Relaxed structures: Ba2PCl

In Ba2PCl, every Cl atom was replaced by Br or I. Each began in the structure of Ba2PCl, and the atoms and the lattice relaxed within its symmetry.

Ba2PCl (R-3m), relaxed in AM05 (Quantum ESPRESSO):
{"group": "R-3m", "cell": {"a": 4.614, "c": 22.796}, "sites": [["Ba", "6c", 0, 0, 0.2406], ["Cl", "3a", 0, 0, 0], ["P", "3b", 0, 0, 0.5]]}

Ba2PBr (R-3m), relaxed in r2SCAN (VASP):
{"group": "R-3m", "cell": {"a": 4.699, "c": 23.605}, "sites": [["Ba", "6c", 0, 0, 0.2377], ["Br", "3a", 0, 0, 0], ["P", "3b", 0, 0, 0.5]]}

Ba2PI (R-3m), relaxed in PBEsol (GPAW):
{"group": "R-3m", "cell": {"a": 4.688, "c": 24.633}, "sites": [["Ba", "6c", 0, 0, 0.2339], ["I", "3a", 0, 0, 0], ["P", "3b", 0, 0, 0.5]]}

Ba2PI (R-3m), relaxed in AM05 (Quantum ESPRESSO):
{"group": "R-3m", "cell": {"a": 4.711, "c": 24.909}, "sites": [["Ba", "6c", 0, 0, 0.233], ["I", "3a", 0, 0, 0], ["P", "3b", 0, 0, 0.5]]}

Ba2PBr (R-3m), held on the lattice of Ba2PCl, relaxed in PBEsol (GPAW):
{"group": "R-3m", "cell": {"a": 4.598, "c": 22.401}, "sites": [["Ba", "6c", 0, 0, 0.2401], ["Br", "3a", 0, 0, 0], ["P", "3b", 0, 0, 0.5]]}

Ba2PBr (R-3m), held on the lattice of Ba2PCl, relaxed in r2SCAN (VASP):
{"group": "R-3m", "cell": {"a": 4.662, "c": 22.652}, "sites": [["Ba", "6c", 0, 0, 0.2393], ["Br", "3a", 0, 0, 0], ["P", "3b", 0, 0, 0.5]]}
